Relaxed structures: Ge7Si

In Ge7Si, every Si atom was replaced by C or Sn. Each began in the structure of Ge7Si, and the atoms and the lattice relaxed within its symmetry.

Ge7Si (Amm2), relaxed in r2SCAN (VASP):
{"group": "Amm2", "cell": {"a": 3.992, "b": 7.981, "c": 11.285}, "sites": [["Ge", "2a", 0, 0, 0.0003], ["Ge", "2b", 0.5, 0, 0.1254], ["Ge", "2b", 0.5, 0, 0.6217], ["Ge", "4d", 0, 0.2472, 0.3764], ["Ge", "4e", 0.5, 0.2497, 0.7501], ["Si", "2a", 0, 0, 0.4997]]}

Ge7Si (Amm2), relaxed in r2SCAN+D3(BJ) (VASP):
{"group": "Amm2", "cell": {"a": 3.977, "b": 7.954, "c": 11.246}, "sites": [["Ge", "2a", 0, 0, 0], ["Ge", "2b", 0.5, 0, 0.1251], ["Ge", "2b", 0.5, 0, 0.6221], ["Ge", "4d", 0, 0.247, 0.3764], ["Ge", "4e", 0.5, 0.2499, 0.75], ["Si", "2a", 0, 0, 0.5]]}

Ge7C (Amm2), relaxed in r2SCAN (VASP):
{"group": "Amm2", "cell": {"a": 3.834, "b": 7.668, "c": 10.877}, "sites": [["C", "2a", 0, 0, 0.497], ["Ge", "2a", 0, 0, 0.9979], ["Ge", "2b", 0.5, 0, 0.1253], ["Ge", "2b", 0.5, 0, 0.6039], ["Ge", "4d", 0, 0.2226, 0.3868], ["Ge", "4e", 0.5, 0.2496, 0.2511]]}

Ge7C (Amm2), relaxed in PBE (GPAW):
{"group": "Amm2", "cell": {"a": 3.887, "b": 7.781, "c": 11.025}, "sites": [["C", "2a", 0, 0, 0.497], ["Ge", "2a", 0, 0, 0.9976], ["Ge", "2b", 0.5, 0, 0.1261], ["Ge", "2b", 0.5, 0, 0.602], ["Ge", "4d", 0, 0.221, 0.3874], ["Ge", "4e", 0.5, 0.249, 0.7512]]}

Ge7C (Amm2), relaxed in r2SCAN+D3(BJ) (VASP):
{"group": "Amm2", "cell": {"a": 3.825, "b": 7.65, "c": 10.846}, "sites": [["C", "2a", 0, 0, 0.4973], ["Ge", "2a", 0, 0, 0.9976], ["Ge", "2b", 0.5, 0, 0.1251], ["Ge", "2b", 0.5, 0, 0.6043], ["Ge", "4d", 0, 0.2229, 0.3867], ["Ge", "4e", 0.5, 0.2499, 0.2511]]}

Ge7Sn (Amm2), relaxed in r2SCAN (VASP):
{"group": "Amm2", "cell": {"a": 4.095, "b": 8.2, "c": 11.607}, "sites": [["Ge", "2a", 0, 0, 0.9993], ["Ge", "2b", 0.5, 0, 0.1245], ["Ge", "2b", 0.5, 0, 0.6344], ["Ge", "4d", 0, 0.2411, 0.8708], ["Ge", "4e", 0.5, 0.2493, 0.7501], ["Sn", "2a", 0, 0, 0.5]]}

Ge7Sn (Amm2), relaxed in r2SCAN+D3(BJ) (VASP):
{"group": "Amm2", "cell": {"a": 4.079, "b": 8.169, "c": 11.562}, "sites": [["Ge", "2a", 0, 0, 0.9992], ["Ge", "2b", 0.5, 0, 0.1244], ["Ge", "2b", 0.5, 0, 0.6346], ["Ge", "4d", 0, 0.2413, 0.8707], ["Ge", "4e", 0.5, 0.2496, 0.7501], ["Sn", "2a", 0, 0, 0.5001]]}
